HfTi5C3N3 (Pm)

The starting structure is that of TiN (Fm-3m), with 1/6 of the Ti replaced by Hf and 1/2 of the N replaced by C in one ordered arrangement.

Method
PBE: plane-wave DFT (Quantum ESPRESSO), gave the structure
PET-OMat-S: machine-learned potential, relaxed for itself

Computing times, on virtual CPUs of a shared server
Method | k-points | One run
PBE (Quantum ESPRESSO) | 6×10×4 | 2.9 min on 8 CPUs
r2SCAN (VASP) | 6×10×4 | not given
PET-OMat-S | n/a | under 1 s on 1 CPU
One run is the wall time to compute the 12-atom cell from scratch, at fixed geometry with those k-points, plus any analysis of its bands, orbitals and charges, which differs between methods.

The density of states is a broadened average over interpolated bands, and can be 20% or more from the value at the Fermi level itself. The formation energy's elemental references include diamond-cubic C. The k-mesh alone can make changes of about 3% in the density of states, so its trend here is hardly resolved.

Structure
data_HfTi5C3N3
_symmetry_space_group_name_H-M 'Pm'
_symmetry_Int_Tables_number 6
_cell_length_a 5.332
_cell_length_b 3.076
_cell_length_c 7.528
_cell_angle_alpha 90
_cell_angle_beta 90.12
_cell_angle_gamma 90
loop_
_atom_site_label
_atom_site_fract_x
_atom_site_fract_y
_atom_site_fract_z
C1 0.0069 0 0.4918
C2 0.8384 0.5 0.8428
C3 0.3265 0 0.8404
N1 0.6665 0 0.1682
N2 0.495 0.5 0.4886
N3 0.1677 0.5 0.1695
Ti1 0.0011 0 0.0018
Ti2 0.8412 0.5 0.3299
Ti3 0.4985 0.5 0.0014
Ti4 0.3304 0 0.3308
Ti5 0.1633 0.5 0.6692
Hf1 0.6646 0 0.6657

Properties
Property | Method and value
Formation energy (eV/atom) | PBE gives −1.332, PET-OMat-S gives −1.356
Volume per atom (Å³) | PBE gives 10.29, PET-OMat-S gives 10.30
Bulk modulus (GPa) | PET-OMat-S gives 252
Density of states within 0.4 eV of E_F (states/eV per atom) | PBE gives 0.32

It has no band gap in PBE, and the states at the Fermi level are mainly Ti d.

Stability
At 0 K, PET-OMat-S finds no imaginary vibration in a supercell of 48 atoms.